Crystal record: Ti2HfBi (P4/mmm)

This crystal was built from Ti2TaBi (P4/mmm) by replacing Ta by Hf.

r2SCAN: meta-GGA DFT (our DFT code), gave the structure
HSE06: hybrid DFT (our DFT code), relaxed for itself
PBEsol: plane-wave DFT (our DFT code), relaxed for itself
PET-OMat-S: machine-learned potential, relaxed for itself

Computing times, on virtual CPUs of a shared AMD EPYC server
Method | k-points | One run
r2SCAN (our DFT code) | 12×12×7 | 40 s on 1 CPU
r2SCAN (VASP) | 12×12×7 | not given
PBEsol (our DFT code) | 12×12×7 | 24 s on 1 CPU
MS-B86bl (VASP) | 12×12×7 | not given
LAK (VASP) | 12×12×7 | not given
HSE06 (our DFT code) | 10×10×6 | 30 s on 6 CPUs
HSE12s (our DFT code) | 10×10×6 | 36 s on 6 CPUs
PET-OMat-S | n/a | under 1 s on 1 CPU
PBEsol+DMFT (w2dynamics) | 16×16×8 | not given
One run is the wall time to compute the 4-atom cell from scratch, at fixed geometry with those k-points, plus any analysis of its bands, orbitals and charges, which differs between methods. DMFT's k-points and times are for primitive cells, which can have fewer atoms, and one run covers its bands and all the iterations of its loop.

HSE06 tends to make a metal's bands too wide and its moments too large, so a GGA is often nearer to measurement. The density of states is a broadened average over interpolated bands, and can be 20% or more from the value at the Fermi level itself.

data_Ti2HfBi
_symmetry_space_group_name_H-M 'P4/mmm'
_symmetry_Int_Tables_number 123
_cell_length_a 3.566
_cell_length_b 3.566
_cell_length_c 6.289
_cell_angle_alpha 90
_cell_angle_beta 90
_cell_angle_gamma 90
loop_
_atom_site_label
_atom_site_fract_x
_atom_site_fract_y
_atom_site_fract_z
Ti1 0 0 0.2539
Hf1 0.5 0.5 0
Bi1 0.5 0.5 0.5

Property | Method and value
Formation energy (eV/atom) | r2SCAN gives −0.133, HSE06 gives −0.133, PBEsol gives −0.156, PET-OMat-S gives −0.091
Volume per atom (Å³) | r2SCAN gives 19.99, HSE06 gives 19.85, PBEsol gives 19.45, PET-OMat-S gives 20.28
Bulk modulus (GPa) | HSE06 gives 119, PBEsol gives 113, PET-OMat-S gives 99
Density of states at E_F (states/eV per atom) | r2SCAN gives 1.02, HSE06 gives 0.63, PBEsol gives 1.18
Shear modulus (GPa) | HSE06 gives 60, PBEsol gives 54, PET-OMat-S gives 44
Highest phonon at Γ (cm⁻¹) | r2SCAN gives 218, HSE06 gives 228, PBEsol gives 217, PET-OMat-S gives 200

It has no band gap in r2SCAN, and the states at the Fermi level are mainly Ti d and Hf d. It has none in HSE06 or HSE12s either. Dynamical mean-field theory (PBEsol+DMFT in w2dynamics; U = 3.7 eV and J = 0.57 eV on Ti d) describes the paramagnet at 600 K. Such results depend on U and J. The paramagnet is a Fermi liquid. It has a mass enhancement of 1.2 and no large unscreened d moment.

At 0 K, r2SCAN finds no imaginary vibration at the zone centre.